Pb6Zn2S3Se5 (Pm)

This crystal was modelled from Pb6Cd2S3Se5 (Pm; itself made from Pb3CdSe4 by substitution) by replacing Cd by Zn.

The geometry is from r2SCAN (VASP, 450 eV cutoff) under symmetry constraints. Single-point runs followed with the hybrid HSE06@PBE (GPAW). Values from PBEsol (VASP) follow a separate relaxation.

Computing times, on virtual CPUs of a shared Intel Xeon server
Method | k-points | One run
r2SCAN (VASP) | 4×6×2 | not given
PBEsol (VASP) | 4×6×2 | not given
HSE06@PBE (GPAW) | 2×3×1 | 2.1 min on 4 CPUs
One run is the wall time to compute the 16-atom cell from scratch, at fixed geometry with those k-points, plus any analysis of its bands, orbitals and charges, which differs between methods.

An atom moved by 1.3 Å as the cell relaxed, so its bonds may not be those that it was built with. Spin-orbit coupling is left out of the properties listed below, though the crystal holds Pb. The formation energy's elemental references include the S8 molecule.

The crystal is monoclinic, Pm (No. 6), with a = 7.235 Å, b = 4.175 Å, c = 14.755 Å, β = 99.4°. Its sites are S 1a (0.265, 0, 0.3508), 1a (0.845, 0, 0.0902), 1a (0.101, 0, 0.8732); Se 1a (0.684, 0, 0.6160), 1b (0.765, 1/2, 0.3576), 1b (0.339, 1/2, 0.0886), 1b (0.606, 1/2, 0.8761), 1b (0.186, 1/2, 0.6187); Zn 1a (0.142, 0, 0.0321), 1b (0.673, 1/2, 0.0424); Pb 1a (0.396, 0, 0.7726), 1a (0.983, 0, 0.5068), 1a (0.554, 0, 0.2478), 1b (0.909, 1/2, 0.7729), 1b (0.480, 1/2, 0.5052), 1b (0.070, 1/2, 0.2488).

At 0 K, the machine-learned potential PET-OMAD-S finds no imaginary vibration in a supercell of 32 atoms.

Method | Band gap (eV) | Formation energy (eV/atom) | Volume per atom (Å³) | Harmonic-mean electron mass (m_e)
r2SCAN | 0.97 | −0.668 | 27.48 | 0.360
HSE06@PBE | 1.08 | n/a | n/a | n/a
PBEsol | 0.50 | −0.519 | 26.47 | 0.296

In r2SCAN the gap is nearly direct; the valence edge is mainly Se p and Pb s.